Crystal record: Hf2NbMoN4 (P3m1)

The starting structure is that of MoN (P6_3/mmc), with 1/2 of the Mo replaced by Hf and 1/4 of the Mo replaced by Nb in one ordered arrangement.

We optimised the atoms and lattice with plane-wave PBE in VASP, keeping the symmetry. For comparison we relaxed it with the machine-learned potential PET-OMat-S and LDA (GPAW).

Computing times, on virtual CPUs of a shared server
Method | k-points | One run
PBE (VASP) | 14×14×3 | not given
LDA (GPAW) | 14×14×3 | 1.7 min on 8 CPUs
r2SCAN (VASP) | 14×14×3 | not given
PET-OMat-S | n/a | under 1 s on 1 CPU
One run is the wall time to compute the 8-atom cell from scratch, at fixed geometry with those k-points, plus any analysis of its bands, orbitals and charges, which differs between methods.

A machine-learned potential finds that this structure, once disturbed, distorts and gains at least 7 meV per atom. The density of states is a broadened average over interpolated bands, and can be 20% or more from the value at the Fermi level itself.

The crystal is trigonal (P3m1). Its primitive cell in extended XYZ format, in Å:
8
Lattice="1.5029 -2.603 0 1.5029 2.603 0 0 0 11.5361" pbc="T T T"
N 1.503 -0.868 1.491
N 1.503 0.868 4.29
N 1.503 -0.868 7.173
N 1.503 0.868 10.106
Nb 0 0 5.729
Mo 0 0 2.906
Hf 0 0 0.042
Hf 0 0 8.639

At 0 K, PET-OMat-S finds it unstable, with imaginary vibration in a supercell of 32 atoms (down to 155i cm⁻¹).

Method | Formation energy (eV/atom) | Volume per atom (Å³) | Bulk modulus (GPa) | Density of states at E_F (states/eV per atom)
PBE | −0.996 | 11.28 | n/a | 0.48
PET-OMat-S | −1.028 | 11.38 | 266 | n/a
LDA | −1.389 | 10.71 | n/a | 0.43

It has no band gap in PBE, and the states at the Fermi level are mainly Hf d, Nb d and Mo d.